Relaxed structures: CaIn2PbCl6

One point defect at a time was put into CaIn2PbCl6: In interstitial; Xe interstitial. The perfect cell has 30 atoms. Its lattice was held, and the atoms relaxed.

A neutral In interstitial in CaIn2PbCl6 (R3), 30-atom cell, spin-polarized, relaxed in r2SCAN (VASP):
31
Lattice="-3.8521 6.6721 0 3.8521 6.6721 0 0 0 -18.6065" pbc="T T T"
Ca -3.511 6.637 -18.598
Cl 0.843 2.542 -17.719
In 0.166 8.528 -17.199
Cl -1.368 5.867 -17.002
Cl 2.439 6.226 -16.527
Pb 0.552 4.196 -15.502
Cl 1.884 9.738 -14.87
Cl -1.446 8.869 -14.466
In -3.023 6.225 -14.291
Cl 0.131 5.999 -13.126
Ca 0.716 8.648 -12.662
Cl -0.467 1.457 -12.239
Cl -0.431 10.877 -11.464
In -0.75 5.487 -10.491
In 1.337 3.314 -9.98
Cl 0.69 7.705 -10.039
Pb -3.525 6.991 -9.76
Cl 2.135 4.888 -7.94
Cl -0.612 2.174 -7.365
Cl -1.688 6.196 -7.442
In 0.286 8.812 -7.13
Ca 0.07 4.525 -6.15
Cl 0.893 6.822 -4.918
In -3.506 6.877 -4.845
Cl 1.643 3.046 -4.471
Cl -1.976 4.071 -4.415
Pb 0.173 8.9 -2.973
Cl -1.612 6.972 -1.906
In 0.165 4.13 -1.776
Cl 2.493 8.05 -1.605
Cl -0.406 10.947 -1.085

A neutral In interstitial in CaIn2PbCl6 (R3), 30-atom cell, spin-polarized, relaxed in PBEsol (VASP):
31
Lattice="-3.787 6.5593 0 3.787 6.5593 0 0 0 -18.6457" pbc="T T T"
Ca -3.448 6.494 -18.641
Cl 0.918 2.456 -17.709
Cl -1.176 5.642 -17.332
In 0.289 8.388 -17.225
Cl 2.498 6.164 -16.478
Pb 0.593 4.179 -15.518
Cl 1.864 9.661 -14.87
Cl -1.404 8.764 -14.458
In -2.9 6.162 -14.219
Cl 0.156 5.924 -13.162
Ca 0.723 8.547 -12.681
Cl -0.417 1.471 -12.281
Cl -0.362 10.809 -11.499
In -0.777 5.498 -10.433
Cl 0.821 7.62 -10.065
In 1.29 3.226 -10.023
Pb 0.069 0.261 -9.778
Cl 2.177 4.787 -7.934
Cl -0.549 2.13 -7.496
Cl -1.627 6.063 -7.514
In 0.225 8.709 -7.057
Ca 0.089 4.426 -6.178
In -3.414 6.684 -5.063
Cl 0.878 6.687 -4.891
Cl -2.051 3.881 -4.606
Cl -2.109 9.445 -4.635
Pb 0.099 8.711 -2.977
Cl -1.782 6.802 -2.093
In 0.097 4.086 -1.445
Cl 2.211 7.973 -1.236
Cl -0.556 10.756 -1.09

A neutral Xe interstitial in CaIn2PbCl6 (R3), 30-atom cell, relaxed in r2SCAN (VASP):
31
Lattice="-3.8521 6.6721 0 3.8521 6.6721 0 0 0 -18.6065" pbc="T T T"
Cl 0.481 2.393 -17.289
Cl 1.528 6.097 -17.324
Cl -2.517 5.077 -16.982
In -0.135 8.875 -16.702
Pb -0.141 4.495 -15.504
Cl 1.946 9.194 -14.469
Cl -1.489 10.396 -14.355
In -0.048 13.137 -14.349
Cl -0.833 6.941 -14.098
Ca 0.026 9.01 -12.557
Cl 0.549 11.622 -11.812
Cl 2.213 8.171 -11.04
Xe 0.421 4.835 -10.867
Cl -1.436 8.344 -10.356
Pb -3.545 6.737 -9.51
In 1.244 9.968 -9.064
Cl -0.305 2.185 -7.654
Cl 2.43 5.18 -7.377
Cl -1.578 6.046 -7.395
In -0.22 8.505 -6.677
Ca 0.161 4.361 -6.073
In -0.019 13.009 -4.955
Cl 1.64 10.362 -4.828
Cl -2.078 9.303 -4.693
Cl 0.58 6.595 -4.56
Pb 0.168 8.889 -2.776
Cl 2.731 8.383 -1.861
Cl -0.614 11.406 -1.752
In 0.219 4.518 -1.089
Cl -1.386 7.183 -1.148
Ca 0.008 0.081 -0.05

A neutral Xe interstitial in CaIn2PbCl6 (R3), 30-atom cell, relaxed in PBEsol (VASP):
31
Lattice="-3.787 6.5593 0 3.787 6.5593 0 0 0 -18.6457" pbc="T T T"
Cl 1.581 5.994 -17.269
Cl 0.497 2.26 -17.246
Cl -2.45 4.896 -17.121
In -0.164 8.643 -16.676
Pb -0.157 4.398 -15.528
In -0.075 12.9 -14.512
Cl 1.937 9 -14.446
Cl -1.493 10.207 -14.351
Cl -0.83 6.809 -14.116
Ca 0.013 8.86 -12.557
Cl 0.489 11.46 -11.854
Cl 2.179 8.045 -11.053
Xe 0.349 4.783 -10.808
Cl -1.375 8.281 -10.309
Pb -3.476 6.629 -9.53
In 1.16 9.851 -9.144
Cl -0.385 2.091 -7.623
Cl 2.414 5.028 -7.459
Cl -1.548 5.966 -7.417
In -0.137 8.422 -6.699
Ca 0.164 4.283 -6.124
In -0.006 12.862 -5.117
Cl 1.602 10.216 -4.858
Cl -2.049 9.115 -4.735
Cl 0.629 6.503 -4.633
Pb 0.163 8.755 -2.826
Cl 2.721 8.311 -1.86
Cl -0.68 11.231 -1.815
Cl -1.277 7.116 -1.058
In 0.182 4.418 -0.912
Ca 0.023 0.058 -0.102
